Computed properties of Au4Sn2BiSb (Cccm)

This crystal was modelled from Au4Sn2BiSb (Fmmm) by rearranging the Sn and Sb atoms into a pattern of space group Cccm.

The geometry is from PBEsol (VASP, 450 eV cutoff) under symmetry constraints. Values from the machine-learned potential PET-MAD-S 1.6 follow a separate relaxation.

Computing times, on virtual CPUs of a shared Intel Xeon server
Method | k-points | One run
PBEsol (VASP) | 5×5×4 | 2.2 min on 6 CPUs
r2SCAN (VASP) | 5×5×4 | 3.7 min on 8 CPUs
PET-MAD-S 1.6 | n/a | under 1 s on 1 CPU
One run is the wall time to compute the 16-atom cell from scratch, at fixed geometry with those k-points, plus any analysis of its bands, orbitals and charges, which differs between methods.

A machine-learned potential finds that this structure, once disturbed, distorts and gains at least 36 meV per atom. The density of states is a broadened average over interpolated bands, and can be 20% or more from the value at the Fermi level itself.

Property | Method and value
Formation energy (eV/atom) | PBEsol gives −0.083, PET-MAD-S 1.6 gives 0.008
Volume per atom (Å³) | PBEsol gives 23.14, PET-MAD-S 1.6 gives 23.73
Bulk modulus (GPa) | PET-MAD-S 1.6 gives 82
Density of states within 0.4 eV of E_F (states/eV per atom) | PBEsol gives 0.46

It has no band gap in PBEsol.

At 0 K, PET-MAD-S 1.6 finds no imaginary vibration in a supercell of 64 atoms.

data_Au4Sn2BiSb
_symmetry_space_group_name_H-M 'Cccm'
_symmetry_Int_Tables_number 66
_cell_length_a 7.923
_cell_length_b 11.336
_cell_length_c 8.243
_cell_angle_alpha 90
_cell_angle_beta 90
_cell_angle_gamma 90
loop_
_atom_site_label
_atom_site_fract_x
_atom_site_fract_y
_atom_site_fract_z
Sn1 0 0 0.25
Sb1 0 0.5 0.25
Sn2 0.25 0.75 0
Au1 0 0.25 0.25
Au2 0.2494 0.5072 0
Bi1 0.25 0.25 0